Relaxed structures: NiSi

A uniaxial stress strained NiSi along [110]. Positive strain is tensile. The atoms and the rest of the lattice relaxed, so that the only stress is the imposed one.

NiSi (P213), -1.5% uniaxial strain along [110], relaxed in PBE (Quantum ESPRESSO):
{"group": "P2_1", "cell": {"a": 4.485, "b": 4.559, "c": 4.493, "beta": 90.94}, "sites": [["Ni", "2a", 0.103, 0.3503, 0.8494], ["Ni", "2a", 0.3952, 0.149, 0.3479], ["Si", "2a", 0.0996, 0.8468, 0.6558], ["Si", "2a", 0.4025, 0.6539, 0.1552]]}

NiSi (P213), +1.5% uniaxial strain along [110], relaxed in PBE (Quantum ESPRESSO):
{"group": "P2_1", "cell": {"a": 4.547, "b": 4.474, "c": 4.553, "beta": 90.95}, "sites": [["Ni", "2a", 0.0968, 0.8529, 0.3541], ["Ni", "2a", 0.4021, 0.6464, 0.8518], ["Si", "2a", 0.0947, 0.3479, 0.1519], ["Si", "2a", 0.4074, 0.1528, 0.6518]]}

NiSi (P213), +3% uniaxial strain along [110], other dimensions held, relaxed in PBE (Quantum ESPRESSO):
{"group": "P2_1", "cell": {"a": 4.588, "b": 4.52, "c": 4.588, "beta": 91.69}, "sites": [["Ni", "2a", 0.0973, 0.8532, 0.3554], ["Ni", "2a", 0.4009, 0.6455, 0.8513], ["Si", "2a", 0.0955, 0.3479, 0.1524], ["Si", "2a", 0.4084, 0.1534, 0.6523]]}
